Relaxed structures: MoSSe

One point defect at a time was put into MoSSe: S vacancy (site 4 of 4); Se vacancy (site 3 of 4); Mo interstitial. The perfect cell has 36 atoms. Its lattice was held, and the atoms relaxed.

A neutral S vacancy (site 4 of 4) in MoSSe (P3m1), 36-atom cell, relaxed in PBE+D3(BJ) (VASP):
{"group": "P31m", "cell": {"a": 5.562, "c": 24.81}, "sites": [["Mo", "1a", 0, 0, 0.1178], ["Mo", "1a", 0, 0, 0.6266], ["Mo", "2b", "1/3", "2/3", 0.1179], ["Mo", "2b", "1/3", "2/3", 0.6265], ["Mo", "3c", 0, 0.6628, 0.3787], ["Mo", "3c", 0, 0.6667, 0.8767], ["S", "1a", 0, 0, 0.8144], ["S", "1a", 0, 0, 0.9389], ["S", "2b", "1/3", "2/3", 0.4404], ["S", "2b", "1/3", "2/3", 0.8144], ["S", "2b", "1/3", "2/3", 0.9389], ["S", "3c", 0, 0.6665, 0.0562], ["Se", "1a", 0, 0, 0.3125], ["Se", "2b", "1/3", "2/3", 0.3094], ["Se", "3c", 0, 0.6666, 0.6951], ["Se", "3c", 0, 0.6671, 0.558], ["Se", "3c", 0, 0.6671, 0.1869]]}

A neutral Se vacancy (site 3 of 4) in MoSSe (P3m1), 36-atom cell, relaxed in PBE+D3(BJ) (VASP):
{"group": "P31m", "cell": {"a": 5.562, "c": 24.81}, "sites": [["Mo", "1a", 0, 0, 0.3777], ["Mo", "1a", 0, 0, 0.8769], ["Mo", "2b", "1/3", "2/3", 0.3775], ["Mo", "2b", "1/3", "2/3", 0.8769], ["Mo", "3c", 0, 0.3288, 0.1185], ["Mo", "3c", 0, 0.3333, 0.6269], ["S", "1a", 0, 0, 0.0576], ["S", "2b", "1/3", "2/3", 0.0571], ["S", "3c", 0, 0.3332, 0.9392], ["S", "3c", 0, 0.3334, 0.8146], ["S", "3c", 0, 0.3336, 0.4393], ["Se", "1a", 0, 0, 0.5584], ["Se", "1a", 0, 0, 0.6954], ["Se", "2b", "1/3", "2/3", 0.1876], ["Se", "2b", "1/3", "2/3", 0.5584], ["Se", "2b", "1/3", "2/3", 0.6954], ["Se", "3c", 0, 0.3325, 0.3085]]}

A neutral Mo interstitial in MoSSe (P3m1), 36-atom cell, relaxed in PBE+D3(BJ) (VASP):
{"group": "P31m", "cell": {"a": 5.562, "c": 24.81}, "sites": [["Mo", "1a", 0, 0, 0.1194], ["Mo", "1a", 0, 0, 0.2489], ["Mo", "1a", 0, 0, 0.3785], ["Mo", "1a", 0, 0, 0.8792], ["Mo", "2b", "1/3", "2/3", 0.1148], ["Mo", "2b", "1/3", "2/3", 0.383], ["Mo", "2b", "1/3", "2/3", 0.879], ["Mo", "3c", 0, 0.3335, 0.6297], ["S", "3c", 0, 0.3258, 0.4429], ["S", "3c", 0, 0.3331, 0.8168], ["S", "3c", 0, 0.3339, 0.9412], ["S", "3c", 0, 0.6745, 0.0552], ["Se", "1a", 0, 0, 0.5614], ["Se", "1a", 0, 0, 0.6982], ["Se", "2b", "1/3", "2/3", 0.5611], ["Se", "2b", "1/3", "2/3", 0.6982], ["Se", "3c", 0, 0.3534, 0.3109], ["Se", "3c", 0, 0.6462, 0.1871]]}
